Computed properties of KBiO2 (P63/mmc)

KBiO2 was modelled from AgBiO2 (P63/mmc) by replacing Ag by In, then replacing In by K.

How was it computed?
We optimised the atoms and lattice with plane-wave PBE in VASP, keeping the symmetry. We then ran r2SCAN (VASP) on the result. For comparison we relaxed it with the machine-learned potential SevenNet-l3i5.

Computing times, on virtual CPUs of a shared server
Method | k-points | One run
PBE (VASP) | 12×12×3 | 4.5 min on 1 CPU
r2SCAN (VASP) | 12×12×3 | 8.3 min on 2 CPUs
SevenNet-l3i5 | n/a | under 1 s on 1 CPU
One run is the wall time to compute the 8-atom cell from scratch, at fixed geometry with those k-points, plus any analysis of its bands, orbitals and charges, which differs between methods.

A machine-learned potential finds that this structure, once disturbed, distorts and gains at least 272 meV per atom. The density of states is a broadened average over interpolated bands, and can be 20% or more from the value at the Fermi level itself. The orbitals' densities at the program's own Fermi level add up to more than the PBE density of states. Two such values in three are over 10% too low, and some by half. Spin-orbit coupling is left out of the properties listed below, though the crystal holds Bi.

Where are the atoms?
The crystal is hexagonal (P63/mmc). Its primitive cell in extended XYZ format, in Å:
8
Lattice="3.6832 0 0 -1.8416 3.1897 0 0 0 14.6573" pbc="T T T"
O 0 2.126 1.212
O 1.842 1.063 8.541
O 0 2.126 6.116
O 1.842 1.063 13.445
K 0 2.126 3.664
K 1.842 1.063 10.993
Bi 0 0 7.329
Bi 0 0 0

What does the calculation predict?
Property | PBE | SevenNet-l3i5 | r2SCAN
Band gap (eV) | 0.00 | n/a | 0.13
Formation energy (eV/atom) | −1.056 | −1.069 | n/a
Volume per atom (Å³) | 21.52 | 21.27 | n/a
Density of states at E_F (states/eV per atom) | 0.09 | n/a | n/a

It has no band gap in PBE, and the states at the Fermi level are mainly O p.

What has been measured?
A sample of this composition has been made, with a cell that fits C2/c (Zoche et al., 1998).

What is known of its stability?
At 0 K, SevenNet-l3i5 finds it unstable, with imaginary vibration at the zone centre (down to 165i cm⁻¹).